Relaxed structures: Co2Ge

In Co2Ge, a fraction x of the Co atoms was replaced by Pt. Every composition used one cell of 12 atoms with 8 of these sites, and the atoms and the lattice relaxed.

Co2Ge (Pnma), spin-polarized, relaxed in r2SCAN (VASP):
{"group": "Pnma", "cell": {"a": 4.986, "b": 3.822, "c": 7.144}, "sites": [["Co", "4c", 0.0364, 0.25, 0.7763], ["Co", "4c", 0.1747, 0.25, 0.4373], ["Ge", "4c", 0.2036, 0.25, 0.1045]]}

Co5Pt3Ge4 (Pm), spin-polarized, relaxed in PBEsol (VASP):
{"group": "Pm", "cell": {"a": 5.199, "b": 3.835, "c": 7.654, "beta": 90.49}, "sites": [["Co", "1a", 0.4679, 0, 0.7056], ["Co", "1a", 0.8297, 0, 0.4421], ["Co", "1a", 0.9595, 0, 0.777], ["Co", "1b", 0.0377, 0.5, 0.2184], ["Co", "1b", 0.5497, 0.5, 0.2927], ["Ge", "1a", 0.3087, 0, 0.3876], ["Ge", "1a", 0.798, 0, 0.1374], ["Ge", "1b", 0.1874, 0.5, 0.8841], ["Ge", "1b", 0.6899, 0.5, 0.5978], ["Pt", "1a", 0.3212, 0, 0.0634], ["Pt", "1b", 0.165, 0.5, 0.5613], ["Pt", "1b", 0.6854, 0.5, 0.9326]]}

Pt2Ge (Pnma), relaxed in r2SCAN (VASP):
{"group": "Pnma", "cell": {"a": 6.647, "b": 3.52, "c": 8.033}, "sites": [["Ge", "4c", 0.247, 0.25, 0.1123], ["Pt", "4c", 0.0396, 0.25, 0.8547], ["Pt", "4c", 0.1148, 0.25, 0.3956]]}
